La4Mn3RuSi4 (Pmm2)

This crystal was modelled from La4Mn3FeSi4 (Pmm2; itself made from LaMnSi by substitution) by replacing Fe by Ru.

How was it computed?
The geometry is from PBEsol (VASP, 500 eV cutoff) under symmetry constraints. Single-point runs followed with MS2 (VASP). Values from the machine-learned potential MACE-MPA-0 follow a separate relaxation.

Computing times, on virtual CPUs of a shared server
Method | k-points | One run
PBEsol (VASP) | 7×4×4 | 5 min on 16 CPUs
MS2 (VASP) | 7×4×4 | 32 min on 8 CPUs
MACE-MPA-0 | n/a | under 1 s on 1 CPU
One run is the wall time to compute the 12-atom cell from scratch, at fixed geometry with those k-points, plus any analysis of its bands, orbitals and charges, which differs between methods.

The density of states is a broadened average over interpolated bands, and can be 20% or more from the value at the Fermi level itself. The formation energy's elemental references include antiferromagnetic fcc Mn. The spins were started parallel, and another order may lie lower.

What does the calculation predict?
Property | PBEsol | MACE-MPA-0 | MS2
Formation energy (eV/atom) | −0.583 | −0.592 | n/a
Spin moment per atom (μB) | 0.45 | n/a | 0.49
Volume per atom (Å³) | 19.98 | 21.19 | n/a
Bulk modulus (GPa) | n/a | 50 | n/a
Density of states within 0.4 eV of E_F (states/eV per atom) | 0.84 | n/a | 0.63

It has no band gap in PBEsol.

What is known of its stability?
At 0 K, MACE-MPA-0 finds no imaginary vibration in a supercell of 24 atoms.

Where are the atoms?
The crystal is orthorhombic (Pmm2). Its primitive cell in fractional coordinates:
a, b, c = 4.067, 8.1, 7.278 Å; α, β, γ = 90°, 90°, 90°
Si 0.5 0 0.1876
Si 0 0.2443 0.8251
Si 0.5 0.5 0.1654
Si 0 0.7557 0.8251
Mn 0 0 0.008
Mn 0.5 0.2389 0.9995
Mn 0.5 0.7611 0.9995
Ru 0 0.5 0.994
La 0.5 0 0.6727
La 0 0.2528 0.3218
La 0.5 0.5 0.6796
La 0 0.7472 0.3218